Relaxed structures: AgBiSF2

Films of AgBiSF2 were cut with (100) or (110) faces. Each has the bulk's composition, and bare surfaces. Indices refer to the conventional cell of the ordered crystal (Cmcm). The in-plane lattice was held at the bulk's, and all atoms relaxed.

The (100) surface of AgBiSF2 (Cmcm), 7.6 Å film, relaxed in r2SCAN+D3(BJ):
40
Lattice="13.8545 0 0 0 7.2745 0 0 0 18.7187" pbc="T T F"
S 5.504 1.819 6.229
S 8.35 5.456 6.229
F 2.475 0.355 6.484
F 2.475 3.282 6.484
F 11.379 3.992 6.484
F 11.379 6.919 6.484
Ag 6.927 0 6.785
Bi 10.639 1.819 6.832
Ag 6.927 3.637 6.785
Bi 3.215 5.456 6.832
Bi 3.557 1.819 7.829
Bi 10.298 5.456 7.829
F 9.573 0.502 8.208
F 9.573 3.135 8.208
F 4.281 4.14 8.208
F 4.281 6.772 8.208
Ag 0 0 8.598
Ag 0 3.637 8.598
S 12.4 1.819 8.661
S 1.455 5.456 8.661
Ag 6.927 0 10.121
S 5.472 1.819 10.057
Ag 6.927 3.637 10.121
S 8.382 5.456 10.057
F 2.646 0.502 10.511
F 2.646 3.135 10.511
F 11.208 4.14 10.511
F 11.208 6.772 10.511
Bi 10.484 1.819 10.889
Bi 3.371 5.456 10.889
Ag 0 0 11.934
Bi 3.712 1.819 11.887
Ag 0 3.637 11.934
Bi 10.142 5.456 11.887
F 9.402 0.355 12.234
F 9.402 3.282 12.234
F 4.452 3.992 12.234
F 4.452 6.919 12.234
S 12.432 1.819 12.489
S 1.423 5.456 12.489

The (110) surface of AgBiSF2 (Cmcm), 11.0 Å film, relaxed in HSE06:
30
Lattice="7.2347 0 0 0 7.5244 0 0 0 22.6241" pbc="T T F"
F 4.053 1.628 6.318
F 6.8 1.628 6.318
S 5.426 4.755 6.467
Bi 1.809 2.059 6.793
Ag 3.693 6.108 7.38
Ag 7.159 6.108 7.38
Bi 5.426 2.597 7.794
S 1.809 7.407 8.096
F 0.53 2.98 8.289
F 3.087 2.98 8.289
F 4.097 1.045 10.306
F 6.755 1.045 10.306
S 5.426 4.121 10.528
Bi 1.809 1.461 10.741
Ag 0 5.463 11.312
Ag 3.617 5.463 11.312
Bi 5.426 1.941 11.883
S 1.809 6.805 12.096
F 0.48 2.357 12.318
F 3.137 2.357 12.318
F 4.148 0.421 14.335
F 6.704 0.421 14.335
S 5.426 3.519 14.528
Bi 1.809 0.805 14.83
Ag 0.075 4.819 15.244
Ag 3.542 4.819 15.244
Bi 5.426 1.343 15.831
S 1.809 6.171 16.158
F 0.435 1.774 16.307
F 3.182 1.774 16.307

The (110) surface of AgBiSF2 (Cmcm), 11.0 Å film, relaxed in PBEsol:
30
Lattice="7.2267 0 0 0 7.284 0 0 0 22.6241" pbc="T T F"
F 4.013 1.532 6.483
F 6.827 1.532 6.483
S 5.42 4.648 6.727
Bi 1.807 2.029 6.931
Ag 3.732 5.913 7.735
Ag 7.108 5.913 7.735
Bi 5.42 2.441 8.032
S 1.807 7.142 8.297
F 0.533 2.932 8.483
F 3.08 2.932 8.483
F 4.071 0.999 10.255
F 6.769 0.999 10.255
S 5.42 4.001 10.566
Bi 1.807 1.502 10.671
Ag 0 5.289 11.312
Ag 3.613 5.289 11.312
Bi 5.42 1.791 11.953
S 1.807 6.577 12.058
F 0.458 2.294 12.369
F 3.155 2.294 12.369
F 4.147 0.361 14.141
F 6.694 0.361 14.141
S 5.42 3.435 14.327
Bi 1.807 0.852 14.592
Ag 0.118 4.664 14.889
Ag 3.495 4.664 14.889
Bi 5.42 1.264 15.693
S 1.807 5.929 15.897
F 0.4 1.761 16.142
F 3.213 1.761 16.142

The (110) surface of AgBiSF2 (Cmcm), 11.0 Å film, relaxed in r2SCAN:
30
Lattice="7.2635 0 0 0 7.3264 0 0 0 22.6241" pbc="T T F"
F 4.044 1.483 6.444
F 6.851 1.483 6.444
S 5.448 4.603 6.631
Bi 1.816 2.005 6.872
Ag 3.754 5.916 7.655
Ag 7.141 5.916 7.655
Bi 5.448 2.416 7.948
S 1.816 7.18 8.252
F 0.536 2.92 8.393
F 3.096 2.92 8.393
F 4.09 0.996 10.273
F 6.805 0.996 10.273
S 5.448 3.999 10.544
Bi 1.816 1.507 10.693
Ag 0 5.319 11.312
Ag 3.632 5.319 11.312
Bi 5.448 1.806 11.931
S 1.816 6.64 12.08
F 0.458 2.316 12.351
F 3.173 2.316 12.351
F 4.167 0.392 14.232
F 6.728 0.392 14.232
S 5.448 3.459 14.373
Bi 1.816 0.897 14.676
Ag 0.123 4.723 14.969
Ag 3.509 4.723 14.969
Bi 5.448 1.307 15.753
S 1.816 6.036 15.993
F 0.412 1.83 16.18
F 3.22 1.83 16.18

The (110) surface of AgBiSF2 (Cmcm), 11.0 Å film, relaxed in r2SCAN+D3(BJ):
30
Lattice="7.2745 0 0 0 7.1853 0 0 0 22.6241" pbc="T T F"
F 4.045 1.275 6.492
F 6.867 1.275 6.492
S 5.456 4.401 6.66
Bi 1.819 1.815 6.898
Ag 3.778 5.655 7.792
Ag 7.134 5.655 7.792
Bi 5.456 2.223 7.978
F 0.54 2.769 8.399
F 3.097 2.769 8.399
S 1.819 6.904 8.355
F 4.093 0.919 10.299
F 6.819 0.919 10.299
S 5.456 3.928 10.491
Bi 1.819 1.472 10.687
Ag 0 5.217 11.312
Ag 3.637 5.217 11.312
Bi 5.456 1.776 11.937
S 1.819 6.506 12.133
F 0.455 2.329 12.325
F 3.182 2.329 12.325
F 4.177 0.479 14.225
F 6.735 0.479 14.225
S 5.456 3.53 14.269
Bi 1.819 1.025 14.646
Ag 0.141 4.779 14.833
Ag 3.496 4.779 14.833
Bi 5.456 1.434 15.726
S 1.819 6.033 15.965
F 0.408 1.973 16.132
F 3.229 1.973 16.132
